Relaxed structures: K2BaSi4

One point defect at a time was put into K2BaSi4: K vacancy (10-fold site); Ba vacancy (16-fold site). The perfect cell has 28 atoms. Its lattice was held, and the atoms relaxed.

A neutral K vacancy (10-fold site) in K2BaSi4 (Ima2), 28-atom cell, relaxed in PBE:
27
Lattice="0 0 8.9709 0 10.0363 0 -9.5991 -5.0182 -4.4855" pbc="T T T"
Si -9.07 2.461 -2.16
Si -7.026 1.256 -1.951
Si -7.044 3.716 -1.955
Ba -7.071 -2.164 -1.193
Si -2.408 7.49 -0.442
K -4.372 0.168 -0.031
K -4.581 4.876 0.023
Ba 0 0 0.151
Ba 0 5.018 0.202
Si -2.145 2.539 0.506
K -8.158 2.008 1.297
Si -7.551 -3.757 2.045
Si -7.679 -1.272 2.021
Si -5.573 -2.404 2.139
Si -0.529 2.558 2.326
Si -2.555 1.302 2.53
Si -2.573 3.762 2.535
Ba -2.528 7.182 3.293
Si -7.191 -2.472 4.043
K 0 0 4.364
K -5.018 0.142 4.509
K -5.227 4.851 4.454
Si -7.454 2.48 4.992
K -1.442 3.01 5.782
Si -1.92 6.29 6.507
Si -2.048 8.775 6.531
Si -4.027 7.422 6.625

A neutral Ba vacancy (16-fold site) in K2BaSi4 (Ima2), 28-atom cell, relaxed in PBE:
27
Lattice="0 0 8.9709 0 10.0363 0 -9.5991 -5.0182 -4.4855" pbc="T T T"
Si -9.591 2.509 -2.313
Si -7.569 1.278 -2.223
Si -7.569 3.741 -2.223
K -4.71 -0.186 -0.387
K -4.71 5.205 -0.387
Si -2.159 7.527 -0.303
K -9.36 -0.12 0.057
Ba -0.07 0.358 0.1
Ba -0.07 4.66 0.1
K -9.36 5.138 0.057
Si -2.699 2.509 0.579
K -6.33 2.509 1.715
Si -6.524 -1.274 2.073
Si -6.524 6.293 2.073
Si -8.534 -2.509 2.306
Si -1.019 2.509 2.384
Si -3.044 1.251 2.603
Si -3.044 3.767 2.603
Ba -3.358 7.527 2.858
Si -6.915 -2.509 4.131
Si -7.802 2.509 4.704
K -5.227 0.226 4.84
K -5.227 4.792 4.84
K -2.254 2.509 5.9
Si -2.15 6.277 6.644
Si -2.15 8.778 6.644
Si -0.115 7.527 6.974
